Relaxed structures: RhBiS2

In RhBiS2, one S atom in 14 was replaced by O, Cl or Se. All runs used one cell of 28 atoms, in which the atoms and the lattice relaxed.

RhBiS2 (R-3m), relaxed in optPBE-vdW (VASP):
{"group": "R-3m", "cell": {"a": 3.57, "c": 24.428}, "sites": [["Bi", "3a", 0, 0, 0], ["Rh", "3b", 0, 0, 0.5], ["S", "6c", 0, 0, 0.1171]]}

O substituting for S in RhBiS2 (R-3m), 1 in 14, relaxed in r2SCAN (our DFT code):
{"group": "R3", "cell": {"a": 9.281, "c": 24.098}, "sites": [["Bi", "3a", 0, 0, 0.458], ["Bi", "9b", 0.048, 0.8062, 0.0953], ["Bi", "9b", 0.1425, 0.4251, 0.4285], ["O", "3a", 0, 0, 0.5492], ["Rh", "3a", 0, 0, 0.9266], ["Rh", "9b", 0.0468, 0.8146, 0.5939], ["Rh", "9b", 0.146, 0.429, 0.9274], ["S", "3a", 0, 0, 0.3138], ["S", "9b", 0.0402, 0.8016, 0.9749], ["S", "9b", 0.0516, 0.8108, 0.2104], ["S", "9b", 0.1403, 0.4257, 0.5435], ["S", "9b", 0.1417, 0.4271, 0.3104]]}

O substituting for S in RhBiS2 (R-3m), 1 in 14, relaxed in PBEsol (our DFT code):
{"group": "R3", "cell": {"a": 9.218, "c": 23.824}, "sites": [["Bi", "3a", 0, 0, 0.4554], ["Bi", "9b", 0.0471, 0.8063, 0.095], ["Bi", "9b", 0.1426, 0.4261, 0.4281], ["O", "3a", 0, 0, 0.5494], ["Rh", "3a", 0, 0, 0.9268], ["Rh", "9b", 0.0469, 0.8153, 0.5937], ["Rh", "9b", 0.1464, 0.4289, 0.9279], ["S", "3a", 0, 0, 0.3145], ["S", "9b", 0.0392, 0.801, 0.9746], ["S", "9b", 0.052, 0.8111, 0.2112], ["S", "9b", 0.1394, 0.4256, 0.5441], ["S", "9b", 0.1418, 0.427, 0.31]]}

O substituting for S in RhBiS2 (R-3m), 1 in 14, relaxed in optPBE-vdW (VASP):
{"group": "R3", "cell": {"a": 9.37, "c": 24.329}, "sites": [["Bi", "3a", 0, 0, 0.5434], ["Bi", "9b", 0.0505, 0.2408, 0.2385], ["Bi", "9b", 0.1399, 0.7148, 0.5714], ["O", "3a", 0, 0, 0.4509], ["Rh", "3a", 0, 0, 0.0733], ["Rh", "9b", 0.0503, 0.2376, 0.739], ["Rh", "9b", 0.148, 0.7136, 0.0729], ["S", "3a", 0, 0, 0.6858], ["S", "9b", 0.0475, 0.2408, 0.1231], ["S", "9b", 0.0479, 0.2393, 0.3564], ["S", "9b", 0.1351, 0.7069, 0.6916], ["S", "9b", 0.1443, 0.7182, 0.456]]}

O substituting for S in RhBiS2 (R-3m), 1 in 14, relaxed in HSE06 (our DFT code):
{"group": "R3", "cell": {"a": 9.253, "c": 23.954}, "sites": [["Bi", "3a", 0, 0, 0.7432], ["Bi", "9b", 0.0477, 0.8064, 0.3818], ["Bi", "9b", 0.1431, 0.4261, 0.7144], ["O", "3a", 0, 0, 0.8345], ["Rh", "3a", 0, 0, 0.2121], ["Rh", "9b", 0.0467, 0.8153, 0.879], ["Rh", "9b", 0.1462, 0.429, 0.2131], ["S", "3a", 0, 0, 0.5992], ["S", "9b", 0.0392, 0.8008, 0.2604], ["S", "9b", 0.0516, 0.811, 0.4964], ["S", "9b", 0.1403, 0.4262, 0.8294], ["S", "9b", 0.1416, 0.4269, 0.5958]]}

Cl substituting for S in RhBiS2 (R-3m), 1 in 14, relaxed in r2SCAN (our DFT code):
{"group": "R3", "cell": {"a": 9.367, "c": 24.357}, "sites": [["Bi", "3a", 0, 0, 0.8458], ["Bi", "9b", 0.044, 0.8052, 0.5251], ["Bi", "9b", 0.1425, 0.4277, 0.8569], ["Cl", "3a", 0, 0, 0.9693], ["Rh", "3a", 0, 0, 0.3583], ["Rh", "9b", 0.0483, 0.8064, 0.0258], ["Rh", "9b", 0.142, 0.4267, 0.3575], ["S", "3a", 0, 0, 0.7382], ["S", "9b", 0.0454, 0.8067, 0.4066], ["S", "9b", 0.048, 0.8091, 0.6413], ["S", "9b", 0.1413, 0.4276, 0.7411], ["S", "9b", 0.1438, 0.4289, 0.9752]]}

Cl substituting for S in RhBiS2 (R-3m), 1 in 14, relaxed in PBEsol (our DFT code):
{"group": "R3", "cell": {"a": 9.298, "c": 24.115}, "sites": [["Bi", "3a", 0, 0, 0.418], ["Bi", "9b", 0.0452, 0.8064, 0.0962], ["Bi", "9b", 0.1429, 0.4274, 0.4285], ["Cl", "3a", 0, 0, 0.5414], ["Rh", "3a", 0, 0, 0.9298], ["Rh", "9b", 0.048, 0.8069, 0.5971], ["Rh", "9b", 0.1422, 0.4268, 0.929], ["S", "3a", 0, 0, 0.3091], ["S", "9b", 0.0455, 0.8068, 0.9776], ["S", "9b", 0.0483, 0.8093, 0.2132], ["S", "9b", 0.1413, 0.4276, 0.312], ["S", "9b", 0.1439, 0.4289, 0.547]]}

Cl substituting for S in RhBiS2 (R-3m), 1 in 14, relaxed in optPBE-vdW (VASP):
{"group": "R3", "cell": {"a": 9.451, "c": 24.617}, "sites": [["Bi", "3a", 0, 0, 0.5823], ["Bi", "9b", 0.0479, 0.2389, 0.2383], ["Bi", "9b", 0.1391, 0.7112, 0.57], ["Cl", "3a", 0, 0, 0.4599], ["Rh", "3a", 0, 0, 0.0703], ["Rh", "9b", 0.0486, 0.24, 0.7377], ["Rh", "9b", 0.1397, 0.7149, 0.0694], ["S", "3a", 0, 0, 0.6905], ["S", "9b", 0.0469, 0.2389, 0.3543], ["S", "9b", 0.0482, 0.2377, 0.12], ["S", "9b", 0.1403, 0.7122, 0.6887], ["S", "9b", 0.1425, 0.7147, 0.4538]]}

Cl substituting for S in RhBiS2 (R-3m), 1 in 14, relaxed in HSE06 (our DFT code):
{"group": "R3", "cell": {"a": 9.34, "c": 24.214}, "sites": [["Bi", "3a", 0, 0, 0.2971], ["Bi", "9b", 0.0476, 0.2389, 0.9528], ["Bi", "9b", 0.1383, 0.7103, 0.2846], ["Cl", "3a", 0, 0, 0.1724], ["Rh", "3a", 0, 0, 0.7847], ["Rh", "9b", 0.0487, 0.2398, 0.452], ["Rh", "9b", 0.1402, 0.7148, 0.7839], ["S", "3a", 0, 0, 0.4048], ["S", "9b", 0.047, 0.2394, 0.0686], ["S", "9b", 0.0482, 0.2377, 0.834], ["S", "9b", 0.1398, 0.7117, 0.4032], ["S", "9b", 0.1424, 0.7146, 0.1679]]}

Se substituting for S in RhBiS2 (R-3m), 1 in 14, relaxed in r2SCAN (our DFT code):
{"group": "R3", "cell": {"a": 9.382, "c": 24.282}, "sites": [["Bi", "3a", 0, 0, 0.8513], ["Bi", "9b", 0.0486, 0.8103, 0.5238], ["Bi", "9b", 0.1434, 0.4289, 0.8567], ["Rh", "3a", 0, 0, 0.3581], ["Rh", "9b", 0.0482, 0.8062, 0.0249], ["Rh", "9b", 0.1415, 0.4283, 0.3572], ["S", "3a", 0, 0, 0.7383], ["S", "9b", 0.0461, 0.8086, 0.6414], ["S", "9b", 0.0507, 0.8122, 0.4078], ["S", "9b", 0.1433, 0.4293, 0.7404], ["S", "9b", 0.1447, 0.4297, 0.975], ["Se", "3a", 0, 0, 0.9711]]}

Se substituting for S in RhBiS2 (R-3m), 1 in 14, relaxed in PBEsol (our DFT code):
{"group": "R3", "cell": {"a": 9.319, "c": 24.045}, "sites": [["Bi", "3a", 0, 0, 0.8511], ["Bi", "9b", 0.0491, 0.8105, 0.524], ["Bi", "9b", 0.1432, 0.4288, 0.8569], ["Rh", "3a", 0, 0, 0.3581], ["Rh", "9b", 0.0482, 0.806, 0.025], ["Rh", "9b", 0.1413, 0.4282, 0.3572], ["S", "3a", 0, 0, 0.7375], ["S", "9b", 0.046, 0.8085, 0.6418], ["S", "9b", 0.051, 0.8124, 0.4073], ["S", "9b", 0.1434, 0.4295, 0.7398], ["S", "9b", 0.1449, 0.4297, 0.9755], ["Se", "3a", 0, 0, 0.9713]]}

Se substituting for S in RhBiS2 (R-3m), 1 in 14, relaxed in optPBE-vdW (VASP):
{"group": "R3", "cell": {"a": 9.469, "c": 24.539}, "sites": [["Bi", "3a", 0, 0, 0.1488], ["Bi", "9b", 0.0482, 0.2379, 0.81], ["Bi", "9b", 0.1438, 0.7157, 0.1429], ["Rh", "3a", 0, 0, 0.6419], ["Rh", "9b", 0.0465, 0.2384, 0.3094], ["Rh", "9b", 0.1394, 0.7149, 0.6417], ["S", "3a", 0, 0, 0.2619], ["S", "9b", 0.0473, 0.2373, 0.9264], ["S", "9b", 0.0483, 0.2369, 0.6916], ["S", "9b", 0.1419, 0.7127, 0.0252], ["S", "9b", 0.1457, 0.7176, 0.2589], ["Se", "3a", 0, 0, 0.029]]}

Se substituting for S in RhBiS2 (R-3m), 1 in 14, relaxed in HSE06 (our DFT code):
{"group": "R3", "cell": {"a": 9.354, "c": 24.124}, "sites": [["Bi", "3a", 0, 0, 0.1486], ["Bi", "9b", 0.0482, 0.238, 0.8101], ["Bi", "9b", 0.1438, 0.7156, 0.1431], ["Rh", "3a", 0, 0, 0.6419], ["Rh", "9b", 0.0466, 0.2384, 0.3094], ["Rh", "9b", 0.1396, 0.7148, 0.6417], ["S", "3a", 0, 0, 0.262], ["S", "9b", 0.0473, 0.2375, 0.9265], ["S", "9b", 0.0485, 0.237, 0.6915], ["S", "9b", 0.1419, 0.7128, 0.0251], ["S", "9b", 0.1457, 0.7176, 0.2591], ["Se", "3a", 0, 0, 0.0284]]}
